Relaxed structures: AgCu4CoSn2

Biaxial strain was applied to AgCu4CoSn2 in the (010) plane. Positive strain is tensile. Indices refer to the conventional cell of the ordered crystal (Pmm2). The atoms and the rest of the lattice relaxed, so that the only stress is the imposed one.

AgCu4CoSn2 (Pmm2), spin-polarized, relaxed in r2SCAN (VASP) (doubtful):
{"group": "Pmm2", "cell": {"a": 4.318, "b": 5.679, "c": 4.836}, "sites": [["Ag", "1b", 0, 0.5, 0.6994], ["Co", "1c", 0.5, 0, 0.3281], ["Cu", "2g", 0, 0.2278, 0.1582], ["Cu", "2h", 0.5, 0.2264, 0.8489], ["Sn", "1a", 0, 0, 0.6537], ["Sn", "1d", 0.5, 0.5, 0.3045]]}

AgCu4CoSn2 (Pmm2), spin-polarized, relaxed in optPBE-vdW (VASP):
{"group": "Pmm2", "cell": {"a": 4.358, "b": 5.661, "c": 4.99}, "sites": [["Ag", "1b", 0, 0.5, 0.6986], ["Co", "1c", 0.5, 0, 0.3392], ["Cu", "2g", 0, 0.2291, 0.1509], ["Cu", "2h", 0.5, 0.2251, 0.8567], ["Sn", "1a", 0, 0, 0.638], ["Sn", "1d", 0.5, 0.5, 0.309]]}

AgCu4CoSn2 (Pmm2), -2% biaxial strain in the (010) plane, spin-polarized, relaxed in r2SCAN (VASP):
{"group": "Pmm2", "cell": {"a": 4.224, "b": 5.878, "c": 4.777}, "sites": [["Ag", "1b", 0, 0.5, 0.7039], ["Co", "1c", 0.5, 0, 0.3215], ["Cu", "2g", 0, 0.2251, 0.1631], ["Cu", "2h", 0.5, 0.2267, 0.8454], ["Sn", "1a", 0, 0, 0.6601], ["Sn", "1d", 0.5, 0.5, 0.2975]]}

AgCu4CoSn2 (Pmm2), -2% biaxial strain in the (010) plane, spin-polarized, relaxed in PBEsol (VASP):
{"group": "Pmm2", "cell": {"a": 4.204, "b": 5.653, "c": 4.735}, "sites": [["Ag", "1b", 0, 0.5, 0.6954], ["Co", "1c", 0.5, 0, 0.3358], ["Cu", "2g", 0, 0.2293, 0.1571], ["Cu", "2h", 0.5, 0.2265, 0.8498], ["Sn", "1a", 0, 0, 0.6482], ["Sn", "1d", 0.5, 0.5, 0.3069]]}

AgCu4CoSn2 (Pmm2), -2% biaxial strain in the (010) plane, spin-polarized, relaxed in optPBE-vdW (VASP):
{"group": "Pmm2", "cell": {"a": 4.271, "b": 5.814, "c": 4.889}, "sites": [["Ag", "1b", 0, 0.5, 0.7001], ["Co", "1c", 0.5, 0, 0.3358], ["Cu", "2g", 0, 0.2263, 0.1547], ["Cu", "2h", 0.5, 0.2232, 0.8533], ["Sn", "1a", 0, 0, 0.6439], ["Sn", "1d", 0.5, 0.5, 0.3042]]}

AgCu4CoSn2 (Pmm2), -1% biaxial strain in the (010) plane, spin-polarized, relaxed in r2SCAN (VASP):
{"group": "Pmm2", "cell": {"a": 4.267, "b": 5.8, "c": 4.826}, "sites": [["Ag", "1b", 0, 0.5, 0.7031], ["Co", "1c", 0.5, 0, 0.3227], ["Cu", "2g", 0, 0.2262, 0.1612], ["Cu", "2h", 0.5, 0.227, 0.8469], ["Sn", "1a", 0, 0, 0.6577], ["Sn", "1d", 0.5, 0.5, 0.3002]]}

AgCu4CoSn2 (Pmm2), -1% biaxial strain in the (010) plane, spin-polarized, relaxed in PBEsol (VASP):
{"group": "Pmm2", "cell": {"a": 4.247, "b": 5.576, "c": 4.784}, "sites": [["Ag", "1b", 0, 0.5, 0.6939], ["Co", "1c", 0.5, 0, 0.3382], ["Cu", "2g", 0, 0.2307, 0.1549], ["Cu", "2h", 0.5, 0.2272, 0.8517], ["Sn", "1a", 0, 0, 0.6453], ["Sn", "1d", 0.5, 0.5, 0.3094]]}

AgCu4CoSn2 (Pmm2), -1% biaxial strain in the (010) plane, spin-polarized, relaxed in optPBE-vdW (VASP):
{"group": "Pmm2", "cell": {"a": 4.315, "b": 5.729, "c": 4.938}, "sites": [["Ag", "1b", 0, 0.5, 0.6988], ["Co", "1c", 0.5, 0, 0.3377], ["Cu", "2g", 0, 0.2278, 0.1527], ["Cu", "2h", 0.5, 0.2242, 0.855], ["Sn", "1a", 0, 0, 0.641], ["Sn", "1d", 0.5, 0.5, 0.3069]]}

AgCu4CoSn2 (Pmm2), +1% biaxial strain in the (010) plane, spin-polarized, relaxed in PBEsol (VASP):
{"group": "Pmm2", "cell": {"a": 4.333, "b": 5.459, "c": 4.88}, "sites": [["Ag", "1b", 0, 0.5, 0.6925], ["Co", "1c", 0.5, 0, 0.3423], ["Cu", "2g", 0, 0.2332, 0.1515], ["Cu", "2h", 0.5, 0.2288, 0.8548], ["Sn", "1a", 0, 0, 0.64], ["Sn", "1d", 0.5, 0.5, 0.3128]]}

AgCu4CoSn2 (Pmm2), +1% biaxial strain in the (010) plane, spin-polarized, relaxed in optPBE-vdW (VASP):
{"group": "Pmm2", "cell": {"a": 4.402, "b": 5.605, "c": 5.038}, "sites": [["Ag", "1b", 0, 0.5, 0.699], ["Co", "1c", 0.5, 0, 0.3406], ["Cu", "2g", 0, 0.2302, 0.1493], ["Cu", "2h", 0.5, 0.226, 0.8581], ["Sn", "1a", 0, 0, 0.6351], ["Sn", "1d", 0.5, 0.5, 0.3107]]}

AgCu4CoSn2 (Pmm2), +2% biaxial strain in the (010) plane, spin-polarized, relaxed in r2SCAN (GPAW) (doubtful):
{"group": "Pmm2", "cell": {"a": 4.41, "b": 5.62, "c": 4.858}, "sites": [["Ag", "1b", 0, 0.5, 0.6944], ["Co", "1c", 0.5, 0, 0.3313], ["Cu", "2g", 0, 0.2305, 0.1587], ["Cu", "2h", 0.5, 0.2286, 0.8488], ["Sn", "1a", 0, 0, 0.656], ["Sn", "1d", 0.5, 0.5, 0.3034]]}

AgCu4CoSn2 (Pmm2), +2% biaxial strain in the (010) plane, spin-polarized, relaxed in PBEsol (VASP):
{"group": "Pmm2", "cell": {"a": 4.376, "b": 5.411, "c": 4.929}, "sites": [["Ag", "1b", 0, 0.5, 0.6927], ["Co", "1c", 0.5, 0, 0.3442], ["Cu", "2g", 0, 0.2344, 0.1499], ["Cu", "2h", 0.5, 0.2296, 0.8561], ["Sn", "1a", 0, 0, 0.637], ["Sn", "1d", 0.5, 0.5, 0.314]]}

AgCu4CoSn2 (Pmm2), +2% biaxial strain in the (010) plane, spin-polarized, relaxed in optPBE-vdW (VASP):
{"group": "Pmm2", "cell": {"a": 4.446, "b": 5.554, "c": 5.088}, "sites": [["Ag", "1b", 0, 0.5, 0.7004], ["Co", "1c", 0.5, 0, 0.3409], ["Cu", "2g", 0, 0.2316, 0.1478], ["Cu", "2h", 0.5, 0.227, 0.8595], ["Sn", "1a", 0, 0, 0.6315], ["Sn", "1d", 0.5, 0.5, 0.3125]]}

AgCu4CoSn2 (Pmm2), +2% biaxial strain in the (010) plane, other dimensions held, spin-polarized, relaxed in PBEsol (VASP):
{"group": "Pmm2", "cell": {"a": 4.376, "b": 5.513, "c": 4.929}, "sites": [["Ag", "1b", 0, 0.5, 0.6948], ["Co", "1c", 0.5, 0, 0.3425], ["Cu", "2g", 0, 0.232, 0.1506], ["Cu", "2h", 0.5, 0.2271, 0.8559], ["Sn", "1a", 0, 0, 0.6386], ["Sn", "1d", 0.5, 0.5, 0.3112]]}

AgCu4CoSn2 (Pmm2), +2% biaxial strain in the (010) plane, other dimensions held, spin-polarized, relaxed in optPBE-vdW (VASP):
{"group": "Pmm2", "cell": {"a": 4.446, "b": 5.661, "c": 5.088}, "sites": [["Ag", "1b", 0, 0.5, 0.7024], ["Co", "1c", 0.5, 0, 0.34], ["Cu", "2g", 0, 0.2286, 0.1481], ["Cu", "2h", 0.5, 0.2242, 0.8596], ["Sn", "1a", 0, 0, 0.633], ["Sn", "1d", 0.5, 0.5, 0.3093]]}
